Relaxed structures: BaRu2O6

The amount of Cl in BaRu2O6 was varied, by putting it in place of one O atom in cells of 27 and 9 atoms. In each cell the atoms and the lattice relaxed.

BaRu2O6 (P-31m), relaxed in HSE06:
{"group": "P-31m", "cell": {"a": 5.265, "c": 5.487}, "sites": [["Ba", "1a", 0, 0, 0], ["O", "6k", 0, 0.3923, 0.3148], ["Ru", "2d", "1/3", "2/3", 0.5]]}

Cl substituting for O in BaRu2O6 (P-31m), 5.56% Cl, relaxed in r2SCAN:
27
Lattice="2.4587 -4.647 -5.4508 -5.5153 0 -5.7395 2.4587 4.647 -5.4508" pbc="T T T"
O 2.635 0 -12.956
O -2.143 -2.844 -12.845
O -2.143 2.844 -12.845
Ba -0.336 0 -11.083
Ba 4.323 0 -11.046
O -3.543 0 -9.403
O 1.366 -2.707 -9.309
O -1.25 -1.679 -9.295
O 1.943 0 -9.298
O -1.25 1.679 -9.295
O 1.366 2.707 -9.309
Ru -0.265 -2.966 -8.308
Ru -2.957 -1.518 -8.347
Ru -2.957 1.518 -8.347
Ru -0.265 2.966 -8.308
Ru 2.421 -1.537 -8.172
Ru 2.421 1.537 -8.172
O -1.962 -2.806 -7.355
O -2.354 0 -7.352
O -1.962 2.806 -7.355
O 0.768 -1.867 -7.158
O 0.768 1.867 -7.158
O 2.917 0 -7.115
Ba -0.122 0 -5.444
Cl -3.435 0 -4.519
O 1.58 -2.763 -3.718
O 1.58 2.763 -3.718

Cl substituting for O in BaRu2O6 (P-31m), 5.56% Cl, relaxed in PBEsol:
27
Lattice="2.4461 -4.6397 -5.3731 -5.5 0 -5.6636 2.4461 4.6397 -5.3731" pbc="T T T"
O -2.155 -2.851 -12.671
O 2.616 0 -12.736
O -2.155 2.851 -12.671
Ba -0.31 0 -10.918
Ba 4.312 0 -10.879
O -3.535 0 -9.297
O 1.36 -2.718 -9.182
O -1.258 -1.677 -9.184
O 1.912 0 -9.174
O -1.258 1.677 -9.184
O 1.36 2.718 -9.182
Ru -0.274 -2.969 -8.192
Ru -2.954 -1.513 -8.24
Ru -2.954 1.513 -8.24
Ru -0.274 2.969 -8.192
Ru 2.404 -1.533 -8.056
Ru 2.404 1.533 -8.056
O -1.964 -2.805 -7.252
O -1.964 2.805 -7.252
O -2.359 0 -7.236
O 0.754 -1.844 -7.057
O 0.754 1.844 -7.057
O 2.93 0 -7.018
Ba -0.127 0 -5.361
Cl -3.417 0 -4.433
O 1.573 -2.769 -3.677
O 1.573 2.769 -3.677

Cl substituting for O in BaRu2O6 (P-31m), 16.7% Cl, relaxed in r2SCAN:
9
Lattice="5.4662 0 0.3846 -2.7331 4.6721 -0.1923 0.3983 0 5.6464" pbc="T T T"
Cl 2.129 0 1.472
O -0.645 1.78 1.859
O 2.088 2.892 2.052
Ru 0.315 2.995 2.935
Ru 3.048 1.677 3.128
O 3.443 0 3.908
O 1.312 1.929 4.126
O 4.045 2.743 4.318
Ba 5.389 0 5.78

Cl substituting for O in BaRu2O6 (P-31m), 16.7% Cl, relaxed in PBEsol:
9
Lattice="5.4363 0 0.3972 -2.7181 4.6701 -0.1986 0.4157 0 5.5516" pbc="T T T"
Cl 2.132 0 1.491
O -0.646 1.779 1.803
O 2.072 2.891 2.001
Ru 0.321 3.008 2.88
Ru 3.039 1.662 3.078
O 3.45 0 3.894
O 1.316 1.907 4.047
O 4.034 2.763 4.246
Ba 5.388 0 5.708

Cl substituting for O in BaRu2O6 (P-31m), 16.7% Cl, relaxed in HSE06:
9
Lattice="5.475 0 0.3386 -2.7375 4.6361 -0.1693 0.3458 0 5.7259" pbc="T T T"
Cl 2.142 0 1.463
O -0.663 1.811 1.899
O 2.074 2.825 2.069
Ru 0.301 2.931 2.984
Ru 3.039 1.705 3.153
O 3.411 0 3.886
O 1.258 1.913 4.172
O 3.995 2.723 4.341
Ba 5.335 0 5.849
